Relaxed structures: Pd3Zn

In Pd3Zn, a fraction x of the Zn atoms was replaced by Mg. Every composition used one cell of 12 atoms with 3 of these sites, and the atoms and the lattice relaxed.

Pd3Zn (R-3m), relaxed in r2SCAN (our DFT code):
{"group": "R-3m", "cell": {"a": 5.481, "c": 6.695}, "sites": [["Pd", "9e", 0, 0.5, 0], ["Zn", "3a", 0, 0, 0]]}

Pd3Zn (R-3m), relaxed in PBEsol (our DFT code):
{"group": "R-3m", "cell": {"a": 5.443, "c": 6.648}, "sites": [["Pd", "9e", 0, 0.5, 0], ["Zn", "3a", 0, 0, 0]]}

Pd3Zn (R-3m), relaxed in AM05 (VASP):
{"group": "R-3m", "cell": {"a": 5.438, "c": 6.641}, "sites": [["Pd", "9e", 0, 0.5, 0], ["Zn", "3a", 0, 0, 0]]}

Pd3Zn (R-3m), relaxed in r2SCAN-L (VASP):
{"group": "R-3m", "cell": {"a": 5.528, "c": 6.748}, "sites": [["Pd", "9e", 0, 0.5, 0], ["Zn", "3a", 0, 0, 0]]}

Pd3Zn (R-3m), relaxed in r2SCAN+SOC (our DFT code):
{"group": "R-3m", "cell": {"a": 5.481, "c": 6.695}, "sites": [["Pd", "9e", 0, 0.5, 0], ["Zn", "3a", 0, 0, 0]]}

Pd9MgZn2 (P-3m1), relaxed in PBEsol (our DFT code):
{"group": "P-3m1", "cell": {"a": 5.467, "c": 6.69}, "sites": [["Mg", "1a", 0, 0, 0], ["Pd", "3e", 0, 0.5, 0], ["Pd", "6i", 0.168, 0.336, 0.3366], ["Zn", "2d", "1/3", "2/3", 0.6726]]}

Pd9MgZn2 (P-3m1), relaxed in AM05 (VASP):
{"group": "P-3m1", "cell": {"a": 5.463, "c": 6.683}, "sites": [["Mg", "1a", 0, 0, 0], ["Pd", "3e", 0, 0.5, 0], ["Pd", "6i", 0.168, 0.336, 0.3366], ["Zn", "2d", "1/3", "2/3", 0.6725]]}

Pd9MgZn2 (P-3m1), relaxed in r2SCAN-L (VASP):
{"group": "P-3m1", "cell": {"a": 5.551, "c": 6.782}, "sites": [["Mg", "1a", 0, 0, 0], ["Pd", "3e", 0, 0.5, 0], ["Pd", "6i", 0.1678, 0.3356, 0.3362], ["Zn", "2d", "1/3", "2/3", 0.6723]]}

Pd9MgZn2 (P-3m1), relaxed in r2SCAN+SOC (our DFT code):
{"group": "P-3m1", "cell": {"a": 5.507, "c": 6.731}, "sites": [["Mg", "1a", 0, 0, 0], ["Pd", "3e", 0, 0.5, 0], ["Pd", "6i", 0.168, 0.3359, 0.3365], ["Zn", "2d", "1/3", "2/3", 0.673]]}

Pd9MgZn2 (P-3m1), relaxed in HSE06 (our DFT code):
{"group": "P-3m1", "cell": {"a": 5.53, "c": 6.738}, "sites": [["Mg", "1a", 0, 0, 0], ["Pd", "3e", 0, 0.5, 0], ["Pd", "6i", 0.1678, 0.3356, 0.3362], ["Zn", "2d", "1/3", "2/3", 0.6718]]}

Pd9Mg2Zn (P-3m1), relaxed in PBEsol (our DFT code):
{"group": "P-3m1", "cell": {"a": 5.495, "c": 6.727}, "sites": [["Mg", "2d", "1/3", "2/3", 0.161], ["Pd", "3f", 0, 0.5, 0.5], ["Pd", "6i", 0.1651, 0.3302, 0.8295], ["Zn", "1b", 0, 0, 0.5]]}

Pd9Mg2Zn (P-3m1), relaxed in r2SCAN-L (VASP):
{"group": "P-3m1", "cell": {"a": 5.577, "c": 6.808}, "sites": [["Mg", "2d", "1/3", "2/3", 0.1612], ["Pd", "3f", 0, 0.5, 0.5], ["Pd", "6i", 0.1653, 0.3306, 0.83], ["Zn", "1b", 0, 0, 0.5]]}

Pd9Mg2Zn (P-3m1), relaxed in r2SCAN+SOC (our DFT code):
{"group": "P-3m1", "cell": {"a": 5.536, "c": 6.762}, "sites": [["Mg", "2d", "1/3", "2/3", 0.1607], ["Pd", "3f", 0, 0.5, 0.5], ["Pd", "6i", 0.1651, 0.3302, 0.8296], ["Zn", "1b", 0, 0, 0.5]]}

Pd9Mg2Zn (P-3m1), relaxed in HSE06 (our DFT code):
{"group": "P-3m1", "cell": {"a": 5.555, "c": 6.771}, "sites": [["Mg", "2d", "1/3", "2/3", 0.1622], ["Pd", "3f", 0, 0.5, 0.5], ["Pd", "6i", 0.1654, 0.3307, 0.8302], ["Zn", "1b", 0, 0, 0.5]]}

Pd3Mg (R-3m), relaxed in r2SCAN (our DFT code):
{"group": "R-3m", "cell": {"a": 5.566, "c": 6.793}, "sites": [["Mg", "3a", 0, 0, 0], ["Pd", "9e", 0, 0.5, 0]]}

Pd3Mg (R-3m), relaxed in PBEsol (our DFT code):
{"group": "R-3m", "cell": {"a": 5.526, "c": 6.761}, "sites": [["Mg", "3a", 0, 0, 0], ["Pd", "9e", 0, 0.5, 0]]}

Pd3Mg (R-3m), relaxed in AM05 (VASP):
{"group": "R-3m", "cell": {"a": 5.524, "c": 6.757}, "sites": [["Mg", "3a", 0, 0, 0], ["Pd", "9e", 0, 0.5, 0]]}

Pd3Mg (R-3m), relaxed in r2SCAN-L (VASP):
{"group": "R-3m", "cell": {"a": 5.602, "c": 6.839}, "sites": [["Mg", "3a", 0, 0, 0], ["Pd", "9e", 0, 0.5, 0]]}

Pd3Mg (R-3m), relaxed in r2SCAN+SOC (our DFT code):
{"group": "R-3m", "cell": {"a": 5.565, "c": 6.794}, "sites": [["Mg", "3a", 0, 0, 0], ["Pd", "9e", 0, 0.5, 0]]}
